Relaxed structures: WSnTe4

In WSnTe4, a fraction x of the Te atoms was replaced by S. Every composition used one cell of 12 atoms with 8 of these sites, and the atoms and the lattice relaxed.

WSnTe4 (P1), relaxed in rVV10 (our DFT code):
12
Lattice="-6.669 -1.8719 0.4168 -0.0076 7.5145 0.0009 1.1246 3.7552 -7.3756" pbc="T T T"
W -5.485 1.884 -6.867
W -5.489 5.642 -6.866
Te -1.025 3.757 -5.554
Te -1.029 7.514 -5.554
Te -4.065 1.882 -4.537
Te -4.069 5.639 -4.537
Sn 0.419 1.876 -3.564
Sn 0.415 5.634 -3.563
Te -1.586 1.878 -1.226
Te -1.59 5.635 -1.226
Te -4.788 0.009 -0.367
Te -4.792 3.766 -0.367

WSnTe4 (P1), relaxed in optB88-vdW (SIESTA):
12
Lattice="-6.7381 -1.8708 0.3886 -0.0036 7.4959 0.0006 1.108 3.7468 -7.3562" pbc="T T T"
W -5.569 1.877 -6.878
W -5.571 5.625 -6.878
Te -1.048 3.749 -5.54
Te -1.05 7.497 -5.539
Te -4.138 1.873 -4.55
Te -4.14 5.621 -4.549
Sn 0.411 1.872 -3.546
Sn 0.409 5.62 -3.546
Te -1.602 1.874 -1.228
Te -1.604 5.622 -1.228
Te -4.84 0.005 -0.398
Te -4.842 3.752 -0.397

W2Sn2Te5S3 (P1), relaxed in r2SCAN+rVV10 (our DFT code):
12
Lattice="-6.7067 -1.5413 0.2296 -0.2151 6.9088 -0.0885 0.8274 3.5135 -6.9153" pbc="T T T"
W -5.819 2.002 -6.659
W -5.95 5.392 -6.666
Te -1.577 6.844 -5.371
Te -1.229 3.744 -5.145
S -4.887 5.42 -4.614
Te -4.311 1.956 -4.375
Sn 0.156 8.576 -3.434
Sn -6.258 3.715 -2.969
Te -1.841 5.122 -1.277
S -1.264 1.663 -1.126
Te -4.717 0.239 -0.588
S -5.317 3.643 -0.459

W2Sn2Te3S5 (P1), relaxed in r2SCAN+rVV10 (our DFT code) (doubtful: the cells may differ in a second way, such as a distortion that only some of them made, so their differences needn't come from the stated change):
12
Lattice="-6.5164 -0.9219 0.6754 -0.9062 6.8396 -0.2231 0.9596 3.5114 -6.7469" pbc="T T T"
W 0.434 6.95 -6.767
W 0.908 3.478 -6.592
Te -1.809 6.811 -5.171
S -0.891 3.314 -5.107
S -4.967 6.082 -3.994
S -4.343 2.776 -3.881
Sn -0.008 5.134 -3.462
Sn -5.719 0.942 -2.756
Te -2.374 4.874 -1.481
S -1.355 1.507 -1.095
S -5.739 4.365 -0.072
Te -4.728 1.054 0.048

W2Sn2Te3S5 (P1), relaxed in optB88-vdW (SIESTA) (doubtful: the cells may differ in a second way, such as a distortion that only some of them made, so their differences needn't come from the stated change):
12
Lattice="-6.456 -1.0509 0.7107 -0.7864 6.977 -0.3086 1.0022 3.6797 -7.053" pbc="T T T"
W 0.542 7.194 -7.087
W -5.437 2.564 -6.14
S -0.846 3.444 -5.43
Te -1.772 7.064 -5.445
S -4.807 6.188 -4.298
S -4.154 2.789 -4.153
Sn -0.087 5.33 -3.654
Sn -5.629 0.995 -2.83
Te -2.337 4.967 -1.583
S -1.294 1.532 -1.061
S -5.574 4.262 -0.112
Te -4.559 0.923 0.039

W2Sn2TeS7 (P1), relaxed in r2SCAN+rVV10 (our DFT code):
12
Lattice="-6.2373 -1.627 0.2143 -0.0427 6.6623 -0.0194 0.8624 3.3443 -6.408" pbc="T T T"
W -5.366 5.038 -6.202
W -5.337 1.724 -6.125
S -0.905 3.314 -4.776
Te -1.353 6.701 -4.775
S -4.207 5.021 -4.157
S -4.069 1.763 -4.099
Sn 0.364 4.969 -3.121
Sn -5.705 0.088 -2.872
S -1.346 1.632 -1.072
S -1.408 4.998 -1.048
S -4.633 3.379 -0.492
S -4.567 0.035 -0.449

WSnS4 (P1), relaxed in rVV10 (our DFT code):
12
Lattice="-5.9267 -1.7055 0.266 -0.0067 6.847 -0.0046 0.8922 3.4264 -6.499" pbc="T T T"
W -4.969 1.721 -6.141
W -4.973 5.144 -6.143
S -0.95 3.425 -4.888
S -0.953 6.849 -4.891
S -3.753 1.722 -4.111
S -3.757 5.146 -4.114
Sn 0.318 1.716 -3.255
Sn 0.314 5.139 -3.257
S -1.376 1.71 -1.018
S -1.379 5.133 -1.02
S -4.299 0.005 -0.382
S -4.303 3.429 -0.384
